Relaxed structures: SiO2

The outermost plane of Si on both faces of a (001) film of SiO2 was replaced by Ge, Sn or Hf. The film has 18 atoms in its cell. They relaxed, at the in-plane lattice that an earlier step gave it.

A (001) film of SiO2, about 8 Å thick, relaxed in PBE:
18
Lattice="4.2362 0 0 0 4.2362 0 0 0 19.7337" pbc="T T F"
O 1.155 1.155 6.364
O 3.082 3.082 6.364
Si 0 0 6.754
Si 2.118 2.118 7.604
O 3.368 0.868 7.883
O 0.868 3.368 7.883
O 1.281 1.281 9.146
O 2.955 2.955 9.146
Si 0 0 9.33
Si 2.118 2.118 10.404
O 3.399 0.837 10.588
O 0.837 3.399 10.588
O 1.25 1.25 11.851
O 2.986 2.986 11.851
Si 0 0 12.13
Si 2.118 2.118 12.979
O 3.273 0.963 13.37
O 0.963 3.273 13.37

A (001) film of SiO2, about 8 Å thick, with Ge for the outermost Si, relaxed in PBE:
18
Lattice="4.2362 0 0 0 4.2362 0 0 0 20.0057" pbc="T T F"
O 1.251 1.251 6.42
O 2.985 2.985 6.42
Ge 0 0 6.733
Si 2.118 2.118 7.811
O 3.363 0.873 8.047
O 0.873 3.363 8.047
O 1.285 1.285 9.289
O 2.951 2.951 9.289
Si 0 0 9.43
Si 2.118 2.118 10.575
O 3.404 0.833 10.717
O 0.833 3.404 10.717
O 1.245 1.245 11.958
O 2.991 2.991 11.958
Si 0 0 12.195
Ge 2.118 2.118 13.273
O 3.369 0.867 13.585
O 0.867 3.369 13.585

A (001) film of SiO2, about 8 Å thick, with Sn for the outermost Si, relaxed in PBE:
18
Lattice="4.2362 0 0 0 4.2362 0 0 0 20.0057" pbc="T T F"
O 1.361 1.361 6.351
O 2.875 2.875 6.351
Sn 0 0 6.482
Si 2.118 2.118 7.893
O 3.358 0.878 8.054
O 0.878 3.358 8.054
O 1.286 1.286 9.3
O 2.95 2.95 9.3
Si 0 0 9.385
Si 2.118 2.118 10.621
O 3.404 0.832 10.705
O 0.832 3.404 10.705
O 1.24 1.24 11.952
O 2.996 2.996 11.952
Si 0 0 12.112
Sn 2.118 2.118 13.524
O 3.479 0.757 13.655
O 0.757 3.479 13.655

A (001) film of SiO2, about 8 Å thick, with Hf for the outermost Si, relaxed in PBE:
18
Lattice="4.2362 0 0 0 4.2362 0 0 0 20.0057" pbc="T T F"
Hf 0 0 6.482
O 1.348 1.348 6.533
O 2.889 2.889 6.533
Si 2.118 2.118 7.882
O 3.386 0.85 8.047
O 0.85 3.386 8.047
O 1.293 1.293 9.302
O 2.944 2.944 9.302
Si 0 0 9.389
Si 2.118 2.118 10.616
O 3.411 0.825 10.704
O 0.825 3.411 10.704
O 1.268 1.268 11.959
O 2.968 2.968 11.959
Si 0 0 12.124
O 3.466 0.771 13.473
Hf 2.118 2.118 13.524
O 0.771 3.466 13.473
